Computed properties of CuAuSn (R-3m)

CuAuSn was modelled from CuInSn (R-3m) by replacing In by Au.

Method
Our DFT code relaxed the cell in r2SCAN, with our DFT code's soft PAW datasets, plane waves to 500 eV, Gaussian smearing of 0.1 eV. A copy was also relaxed with PBEsol (our DFT code).

Computing times, on virtual CPUs of a shared AMD EPYC server
Method | k-points | One run
r2SCAN (our DFT code) | 10×10×10 | 73 s on 1 CPU
PBEsol (our DFT code) | 10×10×10 | 49 s on 1 CPU
r2SCAN+SOC (our DFT code) | 10×10×10 | 2 min on 2 CPUs
HSE03 (our DFT code) | 8×8×8 | 41 s on 8 CPUs
HSE06 (our DFT code) | 8×8×8 | 40 s on 8 CPUs
One run is the wall time to compute the 6-atom cell from scratch, at fixed geometry with those k-points, plus any analysis of its bands, orbitals and charges, which differs between methods.

A machine-learned potential finds that this structure, once disturbed, distorts and gains at least 15 meV per atom. The plasma energy is the unscreened one, from the bands' slopes on the Fermi surface, which was sampled on a fine grid of its own, and not on the k-mesh. It is not the plasmon's energy, which is shifted by transitions between bands. Among metals that have been measured, Drude fits to optical data mostly come within 10% of such values for simple and noble metals. They are up to about 40% lower for transition metals and their compounds, and lower still for strongly correlated ones. The mean over directions is a root mean square. Spin-orbit coupling can matter with Au: in tests on metals with 5d elements, it lowered the plasma energy by 5% typically and 17% at most. The product ρλ of resistivity and mean free path follows from the Fermi surface alone, which was sampled on a fine grid of its own, and not on the k-mesh. It assumes one mean free path λ for all electrons, and gives neither ρ nor λ by itself. The smaller it is, the less resistivity a thin film's or wire's surfaces add. As a guide to real films it is rough: among metals that have been measured, fits to resistivity against thickness match it for some, and are larger for most, at times tenfold. The mean over directions is a harmonic one. Spin-orbit coupling can matter with Au: in tests on W and Pt, it raised ρλ by 10 to 25%.

Structure
The crystal is trigonal (R-3m). Its primitive cell in POSCAR format:
CuAuSn
1.0
-4.4163 0 0
2.2081 -3.8246 0
2.2081 1.2749 6.7877
Cu Au Sn
2 2 2
Direct
0.495 0.2475 0.7425
0.505 0.7525 0.2575
0.7503 0.3752 0.1255
0.2497 0.6248 0.8745
0.2259 0.1129 0.3388
0.7741 0.8871 0.6612

Stability
At 0 K, PBEsol finds no imaginary vibration at the zone centre.

Properties
Formation energy (eV/atom): r2SCAN gives 0.005, PBEsol gives −0.034
Volume per atom (Å³): r2SCAN gives 19.11, PBEsol gives 18.71
Drude plasma energy (mean over directions), in eV: r2SCAN gives 7.21, PBEsol gives 7.07
Resistivity times mean free path, ρλ (mean over directions), in 10⁻¹⁶ Ω m²: r2SCAN gives 10.3, PBEsol gives 10.5

It has no band gap in r2SCAN. It has none in HSE03 or HSE06 either. GAM in the program VASP disagrees on the volume per atom, giving 21.19 Å³.